Relaxed structures: SnZn3Ti4O12

In SnZn3Ti4O12, every Ti atom was replaced by Zr or Hf. Each began in the structure of SnZn3Ti4O12, and the atoms and the lattice relaxed within its symmetry.

SnZn3Ti4O12 (Im-3), unstable to distortion according to a learned potential, relaxed in PBEsol (VASP):
{"group": "Im-3", "cell": {"a": 7.465}, "sites": [["O", "24g", 0, 0.1869, 0.3033], ["Sn", "2a", 0, 0, 0], ["Ti", "8c", 0.25, 0.25, 0.25], ["Zn", "6b", 0, 0, 0.5]]}

SnZn3Zr4O12 (Im-3), held on the lattice of SnZn3Ti4O12, relaxed in PBEsol (VASP):
{"group": "Im-3", "cell": {"a": 7.465}, "sites": [["O", "24g", 0, 0.1729, 0.3112], ["Sn", "2a", 0, 0, 0], ["Zn", "6b", 0, 0, 0.5], ["Zr", "8c", 0.25, 0.25, 0.25]]}
